Relaxed structures: SrMg2AuGa

Films of SrMg2AuGa with (100) faces were cut to different thicknesses. Each has the bulk's composition, and bare surfaces. The in-plane lattice was held at the bulk's, and all atoms relaxed.

SrMg2AuGa (I4mm), relaxed in r2SCAN+SOC:
{"group": "I4mm", "cell": {"a": 4.49, "c": 11.797}, "sites": [["Au", "2a", 0, 0, 0.3884], ["Ga", "2a", 0, 0, 0.6065], ["Mg", "4b", 0, 0.5, 0.2517], ["Sr", "2a", 0, 0, 0.0015]]}

The (100) surface of SrMg2AuGa (I4mm), 4.4 Å film, relaxed in r2SCAN:
10
Lattice="4.4983 0 0 0 11.8099 0 0 0 15.2127" pbc="T T F"
Mg 0 9.204 6.065
Sr 2.249 5.581 6.416
Ga 2.249 10.777 6.463
Mg 0 2.662 7.028
Au 2.249 1.302 7.377
Au 0 7.207 7.836
Mg 2.249 8.567 8.185
Ga 0 4.872 8.75
Sr 0 11.486 8.797
Mg 2.249 3.299 9.148

The (100) surface of SrMg2AuGa (I4mm), 4.4 Å film, relaxed in PBEsol:
10
Lattice="4.4318 0 0 0 11.9291 0 0 0 15.2127" pbc="T T F"
Mg 0 9.206 6.173
Sr 2.216 5.746 6.501
Ga 2.216 10.825 6.486
Mg 0 2.746 6.862
Au 2.216 1.301 7.194
Au 0 7.266 8.018
Mg 2.216 8.711 8.35
Ga 0 4.86 8.726
Sr 0 11.711 8.711
Mg 2.216 3.241 9.039

The (100) surface of SrMg2AuGa (I4mm), 4.4 Å film, relaxed in r2SCAN+SOC:
10
Lattice="4.4909 0 0 0 11.7895 0 0 0 15.2127" pbc="T T F"
Mg 0 9.306 5.978
Sr 2.245 5.451 6.297
Ga 2.245 10.855 6.521
Mg 0 2.581 7.194
Au 0 7.177 7.555
Au 2.245 1.282 7.658
Mg 2.245 8.476 8.019
Ga 0 4.96 8.692
Sr 0 11.346 8.916
Mg 2.245 3.411 9.235

The (100) surface of SrMg2AuGa (I4mm), 6.6 Å film, relaxed in r2SCAN:
15
Lattice="4.4983 0 0 0 11.8099 0 0 0 17.4253" pbc="T T F"
Mg 0 2.847 6.47
Au 2.249 1.317 6.648
Sr 2.249 5.839 6.672
Mg 0 8.961 6.668
Ga 2.249 10.587 6.686
Sr 0 0.105 8.713
Mg 2.249 3.017 8.713
Ga 0 4.584 8.713
Au 0 7.139 8.713
Mg 2.249 8.727 8.713
Ga 2.249 10.587 10.739
Au 2.249 1.317 10.778
Sr 2.249 5.839 10.753
Mg 0 8.961 10.757
Mg 0 2.847 10.955

The (100) surface of SrMg2AuGa (I4mm), 6.6 Å film, relaxed in PBEsol:
15
Lattice="4.4318 0 0 0 11.9291 0 0 0 17.4253" pbc="T T F"
Mg 0 2.874 6.482
Mg 0 9.018 6.645
Au 2.216 1.311 6.685
Sr 2.216 5.909 6.707
Ga 2.216 10.712 6.687
Sr 0 0.106 8.713
Mg 2.216 3.055 8.713
Ga 0 4.658 8.713
Au 0 7.213 8.713
Mg 2.216 8.826 8.713
Au 2.216 1.311 10.74
Sr 2.216 5.909 10.718
Ga 2.216 10.712 10.739
Mg 0 9.018 10.78
Mg 0 2.874 10.943

The (100) surface of SrMg2AuGa (I4mm), 6.6 Å film, relaxed in r2SCAN+SOC:
15
Lattice="4.4909 0 0 0 11.7895 0 0 0 17.4253" pbc="T T F"
Mg 0 2.825 6.465
Au 2.245 1.316 6.646
Sr 2.245 5.831 6.678
Mg 0 8.945 6.664
Ga 2.245 10.58 6.67
Sr 0 0.104 8.713
Mg 2.245 3.002 8.713
Ga 0 4.58 8.713
Au 0 7.134 8.713
Mg 2.245 8.718 8.713
Sr 2.245 5.831 10.748
Au 2.245 1.316 10.779
Mg 0 8.945 10.761
Ga 2.245 10.58 10.755
Mg 0 2.825 10.961

The (100) surface of SrMg2AuGa (I4mm), 8.9 Å film, relaxed in r2SCAN:
20
Lattice="4.4983 0 0 0 11.8099 0 0 0 19.638" pbc="T T F"
Mg 0 2.79 6.529
Mg 0 8.963 6.506
Ga 2.249 10.567 6.571
Au 2.249 1.286 6.652
Sr 2.249 5.876 6.651
Au 0 7.231 8.622
Ga 0 4.638 8.671
Mg 2.249 8.825 8.737
Sr 0 0.007 8.781
Mg 2.249 2.963 8.775
Mg 0 2.92 10.901
Sr 2.249 5.912 10.856
Mg 0 8.868 10.863
Au 2.249 1.326 11.016
Ga 2.249 10.543 10.967
Au 0 7.191 12.986
Sr 0 11.781 12.987
Mg 2.249 3.058 13.132
Ga 0 4.662 13.067
Mg 2.249 8.695 13.109

The (100) surface of SrMg2AuGa (I4mm), 8.9 Å film, relaxed in PBEsol:
20
Lattice="4.4318 0 0 0 11.9291 0 0 0 19.638" pbc="T T F"
Mg 0 8.998 6.485
Mg 0 2.845 6.559
Ga 2.216 10.721 6.561
Au 2.216 1.309 6.696
Sr 2.216 5.908 6.706
Au 0 7.28 8.614
Ga 0 4.699 8.748
Mg 2.216 8.902 8.701
Sr 0 0.034 8.764
Mg 2.216 2.987 8.817
Mg 0 8.952 10.821
Mg 0 2.938 10.937
Sr 2.216 5.999 10.874
Ga 2.216 10.664 10.89
Au 2.216 1.315 11.024
Au 0 7.273 12.942
Sr 0 11.873 12.932
Ga 0 4.757 13.077
Mg 2.216 8.809 13.079
Mg 2.216 3.033 13.153

The (100) surface of SrMg2AuGa (I4mm), 8.9 Å film, relaxed in r2SCAN+SOC:
20
Lattice="4.4909 0 0 0 11.7895 0 0 0 19.638" pbc="T T F"
Mg 0 2.772 6.53
Mg 0 8.951 6.497
Ga 2.245 10.575 6.557
Au 2.245 1.296 6.672
Sr 2.245 5.85 6.652
Au 0 7.217 8.597
Ga 0 4.63 8.675
Mg 2.245 8.805 8.715
Sr 0 0.013 8.787
Mg 2.245 2.946 8.795
Mg 0 8.841 10.843
Mg 0 2.91 10.923
Sr 2.245 5.908 10.851
Au 2.245 1.323 11.041
Ga 2.245 10.525 10.963
Au 0 7.191 12.966
Sr 0 11.745 12.986
Mg 2.245 3.056 13.141
Ga 0 4.68 13.081
Mg 2.245 8.667 13.108
